ZrZnGa (F-43m)

ZrZnGa was derived from ZrCuGa (F-43m) by replacing Cu by Zn.

Method
Structure relaxed by PBEsol in our DFT code. Relaxed separately: the machine-learned potential PET-OMat-S.

Computing times, on virtual CPUs of a shared AMD EPYC server
Method | k-points | One run
PBEsol (our DFT code) | 11×11×11 | 15 s on 1 CPU
r2SCAN (our DFT code) | 11×11×11 | 24 s on 1 CPU
rMS-RPBEl (VASP) | 11×11×11 | not given
HSE06 (our DFT code) | 10×10×10 | 34 s on 4 CPUs
PET-OMat-S | n/a | under 1 s on 1 CPU
One run is the wall time to compute the 3-atom cell from scratch, at fixed geometry with those k-points, plus any analysis of its bands, orbitals and charges, which differs between methods.

The plasma energy is the unscreened one, from the bands' slopes on the Fermi surface, which was sampled on a fine grid of its own, and not on the k-mesh. It is not the plasmon's energy, which is shifted by transitions between bands. Among metals that have been measured, Drude fits to optical data mostly come within 10% of such values for simple and noble metals. They are up to about 40% lower for transition metals and their compounds, and lower still for strongly correlated ones. The product ρλ of resistivity and mean free path follows from the Fermi surface alone, which was sampled on a fine grid of its own, and not on the k-mesh. It assumes one mean free path λ for all electrons, and gives neither ρ nor λ by itself. The smaller it is, the less resistivity a thin film's or wire's surfaces add. As a guide to real films it is rough: among metals that have been measured, fits to resistivity against thickness match it for some, and are larger for most, at times tenfold.

Structure
data_ZrZnGa
_symmetry_space_group_name_H-M 'F-43m'
_symmetry_Int_Tables_number 216
_cell_length_a 6.03
_cell_length_b 6.03
_cell_length_c 6.03
_cell_angle_alpha 90
_cell_angle_beta 90
_cell_angle_gamma 90
loop_
_atom_site_label
_atom_site_fract_x
_atom_site_fract_y
_atom_site_fract_z
Zn1 0.25 0.25 0.25
Ga1 0 0 0.5
Zr1 0 0 0

Properties
Formation energy (eV/atom): PBEsol gives −0.195, PET-OMat-S gives −0.161
Volume per atom (Å³): PBEsol gives 18.27, PET-OMat-S gives 19.11
Drude plasma energy (mean over directions), in eV: PBEsol gives 4.35
Resistivity times mean free path, ρλ (mean over directions), in 10⁻¹⁶ Ω m²: PBEsol gives 13.2

It has no band gap in PBEsol, and the states at the Fermi level are mainly Zr d. It has none in HSE06 either.

Stability
At 0 K, PBEsol finds no imaginary vibration in a supercell of 192 atoms, though r2SCAN in our DFT code finds an imaginary vibration in a supercell of 192 atoms, which may only come from too few k-points.